Relaxed structures: Co5Si

Films of Co5Si with (110) faces were cut to different thicknesses. Each has the bulk's composition, and bare surfaces. The in-plane lattice was held at the bulk's, and all atoms relaxed.

The (110) surface of Co5Si (P4/mmm), 3.6 Å film, spin-polarized, relaxed in PBEsol:
12
Lattice="9.462 0 0 0 3.6313 0 0 0 14.8158" pbc="T T F"
Si 4.731 0 6.25
Co 3.427 1.816 6.558
Co 6.035 1.816 6.558
Co 1.781 0 6.657
Co 7.681 0 6.657
Co 0 1.816 6.695
Co 0 0 8.121
Co 1.781 1.816 8.158
Co 7.681 1.816 8.158
Co 3.427 0 8.258
Co 6.035 0 8.258
Si 4.731 1.816 8.566

The (110) surface of Co5Si (P4/mmm), 5.4 Å film, spin-polarized, relaxed in PBEsol:
18
Lattice="9.462 0 0 0 3.6313 0 0 0 16.6317" pbc="T T F"
Si 4.731 0 6.236
Co 3.368 1.816 6.518
Co 6.094 1.816 6.518
Co 1.67 0 6.634
Co 7.792 0 6.634
Co 0 1.816 6.667
Co 0 0 8.316
Co 3.357 0 8.316
Co 6.105 0 8.316
Co 1.727 1.816 8.316
Si 4.731 1.816 8.316
Co 7.735 1.816 8.316
Co 1.67 0 9.997
Co 7.792 0 9.997
Co 0 1.816 9.965
Co 3.368 1.816 10.114
Co 6.094 1.816 10.114
Si 4.731 0 10.396

The (110) surface of Co5Si (P4/mmm), 7.3 Å film, spin-polarized, relaxed in PBEsol:
24
Lattice="9.462 0 0 0 3.6313 0 0 0 18.4475" pbc="T T F"
Si 4.731 0 6.221
Co 3.349 1.816 6.497
Co 6.113 1.816 6.497
Co 1.635 0 6.68
Co 7.827 0 6.68
Co 0 1.816 6.71
Co 3.366 0 8.29
Co 6.097 0 8.29
Co 1.717 1.816 8.302
Si 4.731 1.816 8.263
Co 7.745 1.816 8.302
Co 0 0 8.364
Co 1.717 0 10.146
Co 7.745 0 10.146
Co 0 1.816 10.084
Si 4.731 0 10.185
Co 3.366 1.816 10.157
Co 6.097 1.816 10.157
Co 0 0 11.738
Co 1.635 1.816 11.767
Co 7.827 1.816 11.767
Co 3.349 0 11.951
Co 6.113 0 11.951
Si 4.731 1.816 12.226
